SrMg2Au4Al (R-3m)

The starting structure is a calculated one from the Alexandria database (agm004804064).

How was it computed?
r2SCAN: meta-GGA DFT (our DFT code), gave the structure
PBEsol: plane-wave DFT (our DFT code), relaxed for itself
MACE-MPA-0: machine-learned potential, relaxed for itself

Computing times, on virtual CPUs of a shared Intel Xeon server
Method | k-points | One run
r2SCAN (our DFT code) | 10×10×10 | 2.1 min on 2 CPUs
r2SCAN (VASP) | 10×10×10 | not given
PBEsol (our DFT code) | 10×10×10 | 86 s on 2 CPUs
HSE06 (our DFT code) | 10×10×10 | 1.9 min on 16 CPUs
HSEsol (our DFT code) | 10×10×10 | 1.9 min on 16 CPUs
MACE-MPA-0 | n/a | under 1 s on 1 CPU
One run is the wall time to compute the 8-atom cell from scratch, at fixed geometry with those k-points, plus any analysis of its bands, orbitals and charges, which differs between methods.

The density of states is a broadened average over interpolated bands, and can be 20% or more from the value at the Fermi level itself.

What does the calculation predict?
Formation energy (eV/atom): r2SCAN gives −0.599, PBEsol gives −0.570, MACE-MPA-0 gives −0.574
Volume per atom (Å³): r2SCAN gives 20.69, PBEsol gives 20.20, MACE-MPA-0 gives 21.28
Bulk modulus (GPa): MACE-MPA-0 gives 53
Density of states at E_F (states/eV per atom): r2SCAN gives 0.37, PBEsol gives 0.40
Highest phonon at Γ (cm⁻¹): PBEsol gives 265, MACE-MPA-0 gives 235

It has no band gap in r2SCAN. It has none in HSE06 or HSEsol either.

What is known of its stability?
At 0 K, PBEsol finds no imaginary vibration at the zone centre.

Where are the atoms?
The crystal is trigonal (R-3m). Its primitive cell in extended XYZ format, in Å:
8
Lattice="2.2613 3.9168 0 -2.2613 3.9168 0 0 -2.6112 9.3438" pbc="T T T"
Mg 0 0 6.633
Mg 0 5.222 2.71
Al 0 2.611 4.672
Sr 0 0 0
Au 0 0 3.829
Au 0 5.222 5.515
Au 0 2.611 2.009
Au 0 2.611 7.335